Relaxed structures: Ta2O5

In Ta2O5, one O atom in 20 (site 3 of 3) was replaced by N or Cl. All runs used one cell of 28 atoms, in which the atoms and the lattice relaxed.

N substituting for O (site 3 of 3) in Ta2O5 (Cmmm), 1 in 20, spin-polarized, relaxed in LDA (VASP):
{"group": "C2/m", "cell": {"a": 13.564, "b": 7.709, "c": 8.677, "beta": 122.41}, "sites": [["N", "2a", 0, 0, 0], ["O", "2b", 0, 0.5, 0], ["O", "4i", 0.0131, 0.5, 0.6565], ["O", "4i", 0.0157, 0, 0.6557], ["O", "4i", 0.2321, 0.5, 0.845], ["O", "4i", 0.239, 0, 0.8407], ["O", "4i", 0.2479, 0, 0.4943], ["O", "8j", 0.1077, 0.2493, 0.9279], ["O", "8j", 0.1384, 0.2501, 0.577], ["Ta", "4i", 0.109, 0.5, 0.927], ["Ta", "4i", 0.1105, 0, 0.9253], ["Ta", "4i", 0.1405, 0, 0.571], ["Ta", "4i", 0.1408, 0.5, 0.5742]]}

Cl substituting for O (site 3 of 3) in Ta2O5 (Cmmm), 1 in 20, relaxed in LDA (VASP):
28
Lattice="0 -7.6528 0 1.9646 -3.8264 6.6285 -7.676 3.8264 0.0671" pbc="T T T"
O -0.978 0.005 0.687
O -4.779 -3.821 0.925
O -0.927 -3.821 0.943
O -4.731 0.005 0.922
Ta -6.714 -3.821 1.145
O -2.776 -5.732 1.413
O -6.631 -1.926 1.417
O -2.776 -1.91 1.413
Ta -2.838 0.005 1.425
O -6.631 1.937 1.417
Ta -2.924 -3.821 1.503
Ta -6.618 0.005 1.492
Cl 0.055 -7.647 3.328
O 0.953 -3.821 3.309
O -2.909 0.005 3.344
O -2.997 -3.821 3.407
Ta -2.782 -7.647 5.236
Ta 0.933 -3.821 5.211
O 1.087 -9.535 5.26
O 1.087 -5.76 5.26
O -2.819 -5.74 5.339
Ta -2.86 -3.821 5.309
O -2.819 -1.902 5.339
Ta 1 -7.647 5.584
O -4.73 -7.647 5.783
O -0.929 -3.821 5.753
O -4.727 -3.821 5.947
O -0.932 -7.647 5.964
